Relaxed structures: In2Ga3Al3N8

Biaxial strain was applied to In2Ga3Al3N8 in the (001) plane. Positive strain is tensile. Indices refer to the conventional cell of the ordered crystal (Pm). On the hexagonal axes of the simpler crystal in which Al and Ga aren't told apart, (001) is of the type {0001}. The atoms and the rest of the lattice relaxed, so that the only stress is the imposed one.

In2Ga3Al3N8 (Pm), relaxed in r2SCAN (VASP):
{"group": "Pm", "cell": {"a": 5.605, "b": 3.238, "c": 10.606, "beta": 90.02}, "sites": [["Al", "1a", 0.6674, 0, 0.7365], ["Al", "1a", 0.9997, 0, 0.4977], ["Al", "1b", 0.1655, 0.5, 0.2625], ["Ga", "1a", 0.6672, 0, 0.2607], ["Ga", "1b", 0.1654, 0.5, 0.7357], ["Ga", "1b", 0.5011, 0.5, 0.4995], ["In", "1a", 0.0021, 0, 0.9993], ["In", "1b", 0.4978, 0.5, 0.9965], ["N", "1a", 0.0068, 0, 0.3191], ["N", "1a", 0.6662, 0, 0.0796], ["N", "1a", 0.6752, 0, 0.5583], ["N", "1a", 0.9929, 0, 0.794], ["N", "1b", 0.1586, 0.5, 0.5519], ["N", "1b", 0.1671, 0.5, 0.0862], ["N", "1b", 0.4933, 0.5, 0.3165], ["N", "1b", 0.507, 0.5, 0.7898]]}

In2Ga3Al3N8 (Pm), relaxed in PBEsol (VASP):
{"group": "Pm", "cell": {"a": 5.599, "b": 3.236, "c": 10.597, "beta": 90.02}, "sites": [["Al", "1a", 0.6667, 0, 0.7369], ["Al", "1a", 0.9997, 0, 0.4981], ["Al", "1b", 0.1656, 0.5, 0.2624], ["Ga", "1a", 0.6676, 0, 0.2605], ["Ga", "1b", 0.1653, 0.5, 0.736], ["Ga", "1b", 0.5012, 0.5, 0.4994], ["In", "1a", 0.0022, 0, 0.9988], ["In", "1b", 0.4981, 0.5, 0.9963], ["N", "1a", 0.0061, 0, 0.3189], ["N", "1a", 0.6664, 0, 0.0795], ["N", "1a", 0.6739, 0, 0.5581], ["N", "1a", 0.9935, 0, 0.794], ["N", "1b", 0.1597, 0.5, 0.5523], ["N", "1b", 0.1671, 0.5, 0.0855], ["N", "1b", 0.4946, 0.5, 0.3164], ["N", "1b", 0.5057, 0.5, 0.7904]]}

In2Ga3Al3N8 (Pm), -1% biaxial strain in the (001) plane, relaxed in r2SCAN (VASP):
{"group": "Pm", "cell": {"a": 5.549, "b": 3.205, "c": 10.662, "beta": 90.02}, "sites": [["Al", "1a", 0.6674, 0, 0.736], ["Al", "1a", 0.9996, 0, 0.4973], ["Al", "1b", 0.1654, 0.5, 0.2621], ["Ga", "1a", 0.6673, 0, 0.2601], ["Ga", "1b", 0.1654, 0.5, 0.7351], ["Ga", "1b", 0.501, 0.5, 0.4989], ["In", "1a", 0.0023, 0, 0.9983], ["In", "1b", 0.4978, 0.5, 0.9953], ["N", "1a", 0.0067, 0, 0.3198], ["N", "1a", 0.6662, 0, 0.0803], ["N", "1a", 0.6751, 0, 0.559], ["N", "1a", 0.993, 0, 0.7945], ["N", "1b", 0.1586, 0.5, 0.5525], ["N", "1b", 0.1672, 0.5, 0.0871], ["N", "1b", 0.4934, 0.5, 0.3171], ["N", "1b", 0.5069, 0.5, 0.7902]]}

In2Ga3Al3N8 (Pm), -1% biaxial strain in the (001) plane, relaxed in PBEsol (VASP):
{"group": "Pm", "cell": {"a": 5.543, "b": 3.203, "c": 10.655, "beta": 90.01}, "sites": [["Al", "1a", 0.6666, 0, 0.7365], ["Al", "1a", 0.9996, 0, 0.4976], ["Al", "1b", 0.1656, 0.5, 0.2621], ["Ga", "1a", 0.6676, 0, 0.2599], ["Ga", "1b", 0.1652, 0.5, 0.7354], ["Ga", "1b", 0.5012, 0.5, 0.4988], ["In", "1a", 0.0024, 0, 0.9977], ["In", "1b", 0.4981, 0.5, 0.9951], ["N", "1a", 0.006, 0, 0.3196], ["N", "1a", 0.6664, 0, 0.0803], ["N", "1a", 0.6739, 0, 0.5588], ["N", "1a", 0.9935, 0, 0.7945], ["N", "1b", 0.1598, 0.5, 0.5529], ["N", "1b", 0.1672, 0.5, 0.0865], ["N", "1b", 0.4947, 0.5, 0.3171], ["N", "1b", 0.5055, 0.5, 0.7909]]}

In2Ga3Al3N8 (Pm), -2% biaxial strain in the (001) plane, relaxed in r2SCAN (VASP):
{"group": "Pm", "cell": {"a": 5.493, "b": 3.173, "c": 10.717, "beta": 90.0}, "sites": [["Al", "1a", 0.6671, 0, 0.7356], ["Al", "1a", 0.9996, 0, 0.4968], ["Al", "1b", 0.1655, 0.5, 0.2618], ["Ga", "1a", 0.6676, 0, 0.2595], ["Ga", "1b", 0.1651, 0.5, 0.7344], ["Ga", "1b", 0.5012, 0.5, 0.4983], ["In", "1a", 0.0025, 0, 0.9973], ["In", "1b", 0.4976, 0.5, 0.9941], ["N", "1a", 0.0068, 0, 0.3205], ["N", "1a", 0.6661, 0, 0.0811], ["N", "1a", 0.6752, 0, 0.5597], ["N", "1a", 0.9928, 0, 0.7951], ["N", "1b", 0.1587, 0.5, 0.553], ["N", "1b", 0.1672, 0.5, 0.0881], ["N", "1b", 0.4936, 0.5, 0.3178], ["N", "1b", 0.5065, 0.5, 0.7906]]}

In2Ga3Al3N8 (Pm), -2% biaxial strain in the (001) plane, relaxed in PBEsol (VASP):
{"group": "Pm", "cell": {"a": 5.487, "b": 3.171, "c": 10.712, "beta": 90.01}, "sites": [["Al", "1a", 0.6666, 0, 0.736], ["Al", "1a", 0.9996, 0, 0.4971], ["Al", "1b", 0.1655, 0.5, 0.2616], ["Ga", "1a", 0.6676, 0, 0.2593], ["Ga", "1b", 0.1652, 0.5, 0.7347], ["Ga", "1b", 0.5013, 0.5, 0.4982], ["In", "1a", 0.0026, 0, 0.9967], ["In", "1b", 0.498, 0.5, 0.9939], ["N", "1a", 0.0059, 0, 0.3203], ["N", "1a", 0.6663, 0, 0.0811], ["N", "1a", 0.6739, 0, 0.5595], ["N", "1a", 0.9936, 0, 0.7951], ["N", "1b", 0.1598, 0.5, 0.5535], ["N", "1b", 0.1674, 0.5, 0.0874], ["N", "1b", 0.4947, 0.5, 0.3178], ["N", "1b", 0.5054, 0.5, 0.7913]]}

In2Ga3Al3N8 (Pm), -3% biaxial strain in the (001) plane, relaxed in r2SCAN (VASP):
{"group": "Pm", "cell": {"a": 5.437, "b": 3.14, "c": 10.771, "beta": 90.01}, "sites": [["Al", "1a", 0.6669, 0, 0.2649], ["Al", "1a", 0.9995, 0, 0.5036], ["Al", "1b", 0.1657, 0.5, 0.7385], ["Ga", "1a", 0.668, 0, 0.7411], ["Ga", "1b", 0.1648, 0.5, 0.2664], ["Ga", "1b", 0.5013, 0.5, 0.5022], ["In", "1a", 0.0028, 0, 0.0037], ["In", "1b", 0.4975, 0.5, 0.0071], ["N", "1a", 0.0069, 0, 0.6788], ["N", "1a", 0.6659, 0, 0.9182], ["N", "1a", 0.6752, 0, 0.4396], ["N", "1a", 0.9926, 0, 0.2043], ["N", "1b", 0.1587, 0.5, 0.4465], ["N", "1b", 0.1674, 0.5, 0.911], ["N", "1b", 0.4939, 0.5, 0.6815], ["N", "1b", 0.5062, 0.5, 0.209]]}

In2Ga3Al3N8 (Pm), -3% biaxial strain in the (001) plane, relaxed in PBEsol (VASP):
{"group": "Pm", "cell": {"a": 5.431, "b": 3.138, "c": 10.768, "beta": 90.0}, "sites": [["Al", "1a", 0.6666, 0, 0.7355], ["Al", "1a", 0.9995, 0, 0.4966], ["Al", "1b", 0.1654, 0.5, 0.2613], ["Ga", "1a", 0.6676, 0, 0.2586], ["Ga", "1b", 0.1651, 0.5, 0.7339], ["Ga", "1b", 0.5014, 0.5, 0.4977], ["In", "1a", 0.0029, 0, 0.9957], ["In", "1b", 0.4979, 0.5, 0.9927], ["N", "1a", 0.0058, 0, 0.321], ["N", "1a", 0.6663, 0, 0.0818], ["N", "1a", 0.674, 0, 0.5603], ["N", "1a", 0.9936, 0, 0.7957], ["N", "1b", 0.1599, 0.5, 0.5541], ["N", "1b", 0.1675, 0.5, 0.0884], ["N", "1b", 0.4947, 0.5, 0.3185], ["N", "1b", 0.5052, 0.5, 0.7918]]}

In2Ga3Al3N8 (Pm), -3% biaxial strain in the (001) plane, other dimensions held, relaxed in r2SCAN (VASP):
{"group": "Pm", "cell": {"a": 5.437, "b": 3.14, "c": 10.606, "beta": 90.01}, "sites": [["Al", "1a", 0.6669, 0, 0.7356], ["Al", "1a", 0.9995, 0, 0.4969], ["Al", "1b", 0.1657, 0.5, 0.2622], ["Ga", "1a", 0.668, 0, 0.2596], ["Ga", "1b", 0.1648, 0.5, 0.7341], ["Ga", "1b", 0.5013, 0.5, 0.4985], ["In", "1a", 0.0027, 0, 0.9967], ["In", "1b", 0.4973, 0.5, 0.9933], ["N", "1a", 0.007, 0, 0.3207], ["N", "1a", 0.666, 0, 0.0813], ["N", "1a", 0.6752, 0, 0.5598], ["N", "1a", 0.9926, 0, 0.7951], ["N", "1b", 0.1587, 0.5, 0.5529], ["N", "1b", 0.1674, 0.5, 0.0886], ["N", "1b", 0.4939, 0.5, 0.318], ["N", "1b", 0.5062, 0.5, 0.7904]]}

In2Ga3Al3N8 (Pm), -3% biaxial strain in the (001) plane, other dimensions held, relaxed in PBEsol (VASP):
{"group": "Pm", "cell": {"a": 5.431, "b": 3.138, "c": 10.597, "beta": 90.02}, "sites": [["Al", "1a", 0.6666, 0, 0.736], ["Al", "1a", 0.9996, 0, 0.4972], ["Al", "1b", 0.1654, 0.5, 0.2621], ["Ga", "1a", 0.6677, 0, 0.2594], ["Ga", "1b", 0.1651, 0.5, 0.7345], ["Ga", "1b", 0.5014, 0.5, 0.4983], ["In", "1a", 0.0027, 0, 0.9962], ["In", "1b", 0.4977, 0.5, 0.9931], ["N", "1a", 0.0058, 0, 0.3204], ["N", "1a", 0.6662, 0, 0.0813], ["N", "1a", 0.674, 0, 0.5596], ["N", "1a", 0.9936, 0, 0.7951], ["N", "1b", 0.1599, 0.5, 0.5534], ["N", "1b", 0.1674, 0.5, 0.0879], ["N", "1b", 0.4948, 0.5, 0.3179], ["N", "1b", 0.5053, 0.5, 0.7911]]}
